Relaxed structures from a DFT study of O on N's site in AlN (P63mc); O relaxed off the site

They can include metastable forms, forms that only their symmetry keeps from distorting, and reference structures, such as a clean host or a free molecule. Many lattices were held, and may come from another functional.

A supercell with the defect (36 Al, 35 N and 1 O atoms, charge -1), relaxed in r2SCAN:
72
Lattice="9.3154 0 0 4.6577 8.0673 0 0 0 9.952" pbc="T T T"
Al 3.096 1.788 0.036
Al 6.242 1.791 0.029
Al 4.661 4.484 0.025
Al 10.859 4.477 0.036
Al 9.324 7.176 0.019
Al 12.435 7.2 0.029
O 9.943 2.155 1.39
N 3.144 1.781 1.935
N 6.229 1.772 1.923
N 4.677 4.492 1.919
N 7.783 4.464 1.885
N 10.877 4.521 1.935
N 6.205 7.196 1.885
N 9.315 7.17 1.913
N 12.413 7.195 1.924
Al 1.471 0.948 2.484
Al 4.672 0.894 2.508
Al 9.32 3.49 2.484
Al 3.113 3.59 2.486
Al 6.235 3.565 2.495
Al 4.652 6.306 2.495
Al 7.765 6.276 2.476
Al 10.873 6.289 2.509
Al 7.801 0.918 2.678
N 1.579 0.894 4.409
N 4.647 0.892 4.406
N 3.116 3.593 4.39
N 6.209 3.577 4.399
N 9.325 3.61 4.409
N 4.649 6.279 4.399
N 7.76 6.274 4.374
N 10.858 6.269 4.406
N 7.643 0.828 4.578
Al 9.263 1.763 4.846
Al 3.107 1.798 4.97
Al 6.158 1.791 5.043
Al 4.661 4.484 4.981
Al 7.76 4.483 4.963
Al 10.874 4.481 4.97
Al 12.393 7.127 5.043
Al 6.21 7.168 4.963
Al 9.31 7.169 4.987
N 9.316 1.793 6.84
N 3.122 1.803 6.864
N 6.185 1.805 6.929
N 4.656 4.48 6.886
N 7.741 4.491 6.854
N 10.886 4.49 6.864
N 6.207 7.147 6.854
N 12.419 7.142 6.929
N 9.314 7.17 6.892
Al 1.569 0.887 7.381
Al 7.765 0.898 7.428
Al 9.315 3.605 7.381
Al 4.649 0.899 7.499
Al 3.105 3.585 7.479
Al 6.208 3.594 7.486
Al 4.663 6.268 7.486
Al 7.762 6.274 7.467
Al 10.866 6.266 7.499
N 1.615 0.859 9.253
N 9.314 3.659 9.253
N 4.675 0.904 9.391
N 7.809 0.924 9.356
N 3.107 3.587 9.381
N 6.216 3.593 9.381
N 4.666 6.277 9.381
N 7.773 6.281 9.365
N 10.882 6.287 9.391
Al 9.408 1.846 9.712
Al 7.776 4.485 9.939
Al 6.219 7.181 9.939

A supercell with the defect (96 Al, 95 N and 1 O atoms, charge -1), relaxed in r2SCAN:
192
Lattice="12.4205 0 0 6.2102 10.7565 0 0 0 14.928" pbc="T T T"
Al 3.095 1.789 0.035
Al 6.221 1.792 0.017
Al 9.347 1.793 0.036
Al 4.656 4.481 0.015
Al 7.772 4.479 0.016
Al 13.964 4.475 0.035
Al 6.213 7.18 0.016
Al 9.32 7.174 0.012
Al 12.428 7.172 0.011
Al 15.531 7.181 0.017
Al 10.872 9.866 0.011
Al 13.983 9.866 0.018
Al 17.094 9.888 0.036
O 13.056 2.159 1.402
N 3.149 1.781 1.934
N 6.224 1.791 1.913
N 9.321 1.772 1.928
N 4.671 4.489 1.911
N 7.781 4.478 1.915
N 10.889 4.459 1.884
N 13.985 4.525 1.934
N 6.216 7.189 1.915
N 9.321 7.174 1.909
N 12.421 7.174 1.909
N 15.531 7.183 1.913
N 7.754 9.89 1.884
N 10.871 9.858 1.908
N 13.968 9.857 1.917
N 17.063 9.876 1.928
Al 1.473 0.947 2.487
Al 4.669 0.895 2.508
Al 7.77 0.893 2.509
Al 12.424 3.491 2.488
Al 3.106 3.586 2.491
Al 6.22 3.584 2.497
Al 9.345 3.56 2.505
Al 4.661 6.284 2.497
Al 7.767 6.277 2.494
Al 10.879 6.256 2.488
Al 13.978 6.285 2.508
Al 6.203 9.002 2.505
Al 9.305 8.982 2.488
Al 12.416 8.961 2.501
Al 15.527 8.971 2.509
Al 10.899 0.915 2.684
N 1.577 0.892 4.408
N 4.661 0.892 4.407
N 7.732 0.891 4.409
N 3.112 3.59 4.399
N 6.212 3.585 4.399
N 9.313 3.575 4.409
N 12.429 3.609 4.408
N 4.658 6.277 4.399
N 7.761 6.274 4.394
N 10.863 6.269 4.39
N 13.971 6.28 4.407
N 15.506 8.94 4.409
N 6.2 8.968 4.409
N 9.308 8.963 4.39
N 12.413 8.959 4.401
N 10.738 0.822 4.582
Al 12.366 1.761 4.855
Al 3.105 1.793 4.979
Al 6.197 1.793 4.991
Al 9.256 1.788 5.045
Al 4.659 4.483 4.981
Al 7.764 4.482 4.982
Al 10.872 4.474 4.984
Al 13.974 4.482 4.979
Al 6.211 7.172 4.982
Al 9.314 7.17 4.974
Al 12.415 7.165 4.982
Al 15.519 7.16 4.991
Al 17.045 9.811 5.045
Al 7.758 9.867 4.984
Al 10.86 9.859 4.982
Al 13.966 9.856 4.993
N 12.411 1.787 6.841
N 3.106 1.794 6.884
N 6.202 1.794 6.892
N 9.279 1.804 6.932
N 4.661 4.484 6.882
N 7.757 4.485 6.884
N 10.86 4.482 6.886
N 13.975 4.482 6.884
N 6.21 7.164 6.884
N 9.313 7.169 6.876
N 12.416 7.17 6.882
N 15.523 7.163 6.892
N 17.07 9.823 6.932
N 7.759 9.853 6.886
N 10.865 9.857 6.882
N 13.967 9.857 6.896
Al 1.537 0.904 7.439
Al 10.863 0.893 7.431
Al 12.419 3.568 7.439
Al 4.652 0.895 7.467
Al 7.746 0.892 7.493
Al 3.107 3.587 7.46
Al 6.208 3.586 7.474
Al 9.306 3.593 7.481
Al 4.657 6.273 7.474
Al 7.762 6.274 7.47
Al 10.866 6.274 7.465
Al 13.969 6.271 7.467
Al 6.212 8.952 7.481
Al 9.314 8.962 7.465
Al 12.415 8.961 7.474
Al 15.514 8.951 7.493
N 1.554 0.896 9.353
N 4.663 0.894 9.365
N 7.756 0.892 9.387
N 10.868 0.896 9.353
N 3.113 3.59 9.355
N 6.211 3.586 9.375
N 9.309 3.591 9.374
N 12.421 3.587 9.354
N 4.658 6.275 9.375
N 7.763 6.275 9.371
N 10.868 6.282 9.362
N 13.973 6.281 9.365
N 6.212 8.956 9.374
N 9.322 8.961 9.362
N 12.42 8.964 9.374
N 15.518 8.96 9.387
Al 3.111 1.797 9.933
Al 9.318 1.792 9.947
Al 12.418 1.792 9.933
Al 10.864 4.487 9.936
Al 13.979 4.485 9.933
Al 7.766 9.854 9.936
Al 17.078 9.863 9.947
Al 6.208 1.793 9.968
Al 4.658 4.482 9.963
Al 7.761 4.484 9.966
Al 6.211 7.169 9.965
Al 9.316 7.171 9.957
Al 12.421 7.171 9.959
Al 15.525 7.169 9.968
Al 10.868 9.861 9.959
Al 13.969 9.858 9.972
N 3.125 1.802 11.823
N 9.322 1.794 11.85
N 12.431 1.799 11.841
N 10.855 4.496 11.824
N 13.991 4.495 11.823
N 7.768 9.842 11.824
N 17.082 9.865 11.85
N 6.216 1.795 11.865
N 4.66 4.483 11.863
N 7.762 4.483 11.863
N 6.211 7.169 11.862
N 9.316 7.171 11.855
N 12.424 7.172 11.858
N 15.53 7.175 11.865
N 10.871 9.862 11.858
N 13.976 9.862 11.868
Al 1.586 0.881 12.376
Al 10.875 0.9 12.433
Al 3.104 3.585 12.447
Al 9.32 3.586 12.443
Al 12.424 3.622 12.377
Al 10.869 6.278 12.444
Al 6.213 8.967 12.442
Al 9.319 8.963 12.444
Al 4.661 0.902 12.453
Al 7.773 0.901 12.455
Al 6.212 3.587 12.457
Al 4.66 6.275 12.457
Al 7.765 6.276 12.454
Al 13.979 6.275 12.453
Al 12.424 8.966 12.454
Al 15.534 8.97 12.455
N 1.612 0.857 14.235
N 12.416 3.657 14.236
N 4.667 0.902 14.349
N 10.913 0.923 14.342
N 3.101 3.583 14.348
N 9.322 3.583 14.341
N 10.869 6.284 14.342
N 13.983 6.28 14.349
N 6.212 8.97 14.341
N 9.324 8.96 14.342
N 7.786 0.903 14.353
N 6.215 3.588 14.353
N 4.662 6.278 14.353
N 7.766 6.277 14.352
N 12.429 8.969 14.35
N 15.542 8.981 14.353
Al 12.515 1.847 14.704
Al 10.878 4.484 14.914
Al 7.77 9.868 14.914

A supercell with the defect (36 Al, 35 N and 1 O atoms, charge -1), relaxed in HSE06 with r2SCAN's correction to the forces for the k-mesh:
72
Lattice="9.3133 0 0 4.6567 8.0656 0 0 0 9.9491" pbc="T T T"
Al 3.093 1.787 0.038
Al 6.239 1.79 0.029
Al 4.659 4.482 0.026
Al 10.855 4.474 0.037
Al 9.321 7.174 0.019
Al 12.43 7.196 0.029
O 9.957 2.164 1.392
N 3.147 1.779 1.936
N 6.224 1.772 1.922
N 4.676 4.491 1.918
N 7.781 4.463 1.885
N 10.876 4.524 1.936
N 6.204 7.194 1.885
N 9.312 7.168 1.912
N 12.408 7.191 1.922
Al 1.477 0.947 2.48
Al 4.673 0.893 2.508
Al 9.32 3.496 2.48
Al 3.112 3.589 2.485
Al 6.233 3.563 2.493
Al 4.65 6.305 2.494
Al 7.763 6.275 2.475
Al 10.87 6.289 2.508
Al 7.803 0.919 2.669
N 1.575 0.896 4.405
N 4.647 0.891 4.406
N 3.115 3.592 4.388
N 6.207 3.576 4.397
N 9.323 3.605 4.405
N 4.647 6.278 4.398
N 7.758 6.272 4.373
N 10.855 6.268 4.406
N 7.646 0.831 4.574
Al 9.262 1.762 4.856
Al 3.106 1.798 4.967
Al 6.158 1.79 5.039
Al 4.659 4.483 4.979
Al 7.758 4.481 4.96
Al 10.871 4.48 4.967
Al 12.39 7.127 5.039
Al 6.207 7.167 4.96
Al 9.308 7.167 4.986
N 9.314 1.792 6.842
N 3.12 1.802 6.862
N 6.184 1.804 6.927
N 4.654 4.478 6.885
N 7.739 4.489 6.852
N 10.882 4.489 6.862
N 6.205 7.145 6.852
N 12.416 7.141 6.927
N 9.311 7.168 6.89
Al 1.569 0.886 7.381
Al 7.763 0.897 7.427
Al 9.313 3.604 7.381
Al 4.647 0.899 7.497
Al 3.103 3.584 7.477
Al 6.206 3.593 7.483
Al 4.662 6.266 7.483
Al 7.759 6.272 7.463
Al 10.863 6.264 7.496
N 1.613 0.859 9.252
N 9.31 3.657 9.252
N 4.673 0.904 9.388
N 7.807 0.923 9.356
N 3.105 3.586 9.379
N 6.214 3.592 9.378
N 4.664 6.275 9.378
N 7.77 6.28 9.362
N 10.879 6.285 9.387
Al 9.405 1.846 9.716
Al 7.773 4.484 9.935
Al 6.217 7.178 9.936

A supercell with the defect (36 Al, 35 N and 1 O atoms, charge -1), relaxed in PBEsol with r2SCAN's correction to the forces for the k-mesh:
72
Lattice="9.3391 0 0 4.6695 8.0879 0 0 0 9.9644" pbc="T T T"
Al 3.099 1.792 0.038
Al 6.255 1.795 0.027
Al 4.67 4.494 0.026
Al 10.883 4.484 0.038
Al 9.347 7.194 0.018
Al 12.464 7.216 0.027
O 9.979 2.166 1.396
N 3.153 1.782 1.942
N 6.246 1.776 1.924
N 4.688 4.503 1.923
N 7.802 4.478 1.889
N 10.903 4.535 1.942
N 6.224 7.213 1.89
N 9.339 7.188 1.915
N 12.445 7.215 1.925
Al 1.484 0.945 2.488
Al 4.689 0.895 2.51
Al 9.343 3.508 2.488
Al 3.119 3.598 2.488
Al 6.251 3.573 2.496
Al 4.664 6.323 2.496
Al 7.786 6.292 2.478
Al 10.902 6.309 2.51
Al 7.833 0.928 2.665
N 1.579 0.898 4.416
N 4.661 0.894 4.412
N 3.124 3.602 4.396
N 6.225 3.586 4.404
N 9.348 3.616 4.416
N 4.661 6.295 4.404
N 7.781 6.29 4.38
N 10.886 6.287 4.412
N 7.672 0.836 4.578
Al 9.29 1.769 4.869
Al 3.117 1.803 4.974
Al 6.176 1.796 5.045
Al 4.672 4.495 4.986
Al 7.778 4.495 4.967
Al 10.902 4.494 4.974
Al 12.426 7.147 5.045
Al 6.225 7.185 4.967
Al 9.335 7.187 4.993
N 3.129 1.807 6.873
N 6.2 1.81 6.938
N 9.34 1.797 6.853
N 4.666 4.49 6.896
N 7.758 4.502 6.863
N 10.913 4.501 6.873
N 6.221 7.163 6.863
N 9.337 7.187 6.902
N 12.45 7.16 6.938
Al 1.574 0.887 7.389
Al 7.783 0.899 7.435
Al 9.338 3.616 7.389
Al 4.66 0.901 7.508
Al 3.112 3.594 7.489
Al 6.222 3.603 7.495
Al 4.674 6.283 7.495
Al 7.78 6.29 7.475
Al 10.893 6.281 7.508
N 1.617 0.859 9.265
N 9.334 3.668 9.266
N 4.684 0.907 9.404
N 7.826 0.924 9.366
N 3.113 3.596 9.396
N 6.23 3.602 9.394
N 4.677 6.292 9.394
N 7.792 6.297 9.378
N 10.909 6.301 9.404
Al 9.427 1.848 9.724
Al 7.793 4.497 9.951
Al 6.234 7.197 9.951
